Tetragonal HfCo2Ni2Ga3 from first principles

HfCo2Ni2Ga3 was modelled from HfCo4Ga3 (P4/mmm) by replacing 50% of the Co by Ni in an ordered pattern.

Method
We optimised the atoms and lattice with plane-wave r2SCAN in VASP, keeping the symmetry. For comparison we relaxed it with PBEsol (VASP) and the machine-learned potential MACE-MPA-0.

Computing times, on virtual CPUs of a shared AMD EPYC server
Method | k-points | One run
r2SCAN (VASP) | 8×8×6 | not given
r2SCAN (GPAW) | 8×8×6 | 3.4 min on 6 CPUs
PBEsol (VASP) | 8×8×6 | not given
TASK (VASP) | 8×8×6 | not given
MACE-MPA-0 | n/a | under 1 s on 1 CPU
One run is the wall time to compute the 8-atom cell from scratch, at fixed geometry with those k-points, plus any analysis of its bands, orbitals and charges, which differs between methods.

The properties listed below are for a state with no moment on Co or Ni. The density of states is a broadened average over interpolated bands, and can be 20% or more from the value at the Fermi level itself.

Structure
The crystal is tetragonal (P-4m2). Its primitive cell in extended XYZ format, in Å:
8
Lattice="0 -4.1466 0 4.1466 0 0 0 0 5.8802" pbc="T T T"
Ni 0 -2.073 1.588
Ni 2.073 0 4.292
Co 0 -2.073 4.329
Co 2.073 0 1.551
Ga 0 0 2.94
Ga 2.073 -2.073 0
Ga 2.073 -2.073 2.94
Hf 0 0 0

Stability
At 0 K, MACE-MPA-0 finds no imaginary vibration in a supercell of 64 atoms.

Properties
Formation energy (eV/atom): r2SCAN gives −0.343, PBEsol gives −0.435, MACE-MPA-0 gives −0.394
Volume per atom (Å³): r2SCAN gives 12.64, PBEsol gives 12.53, MACE-MPA-0 gives 13.03
Bulk modulus (GPa): MACE-MPA-0 gives 162
Density of states at E_F (states/eV per atom): r2SCAN gives 0.76, PBEsol gives 0.78

It has no band gap in r2SCAN, and the states at the Fermi level are mainly Co d and Ni d.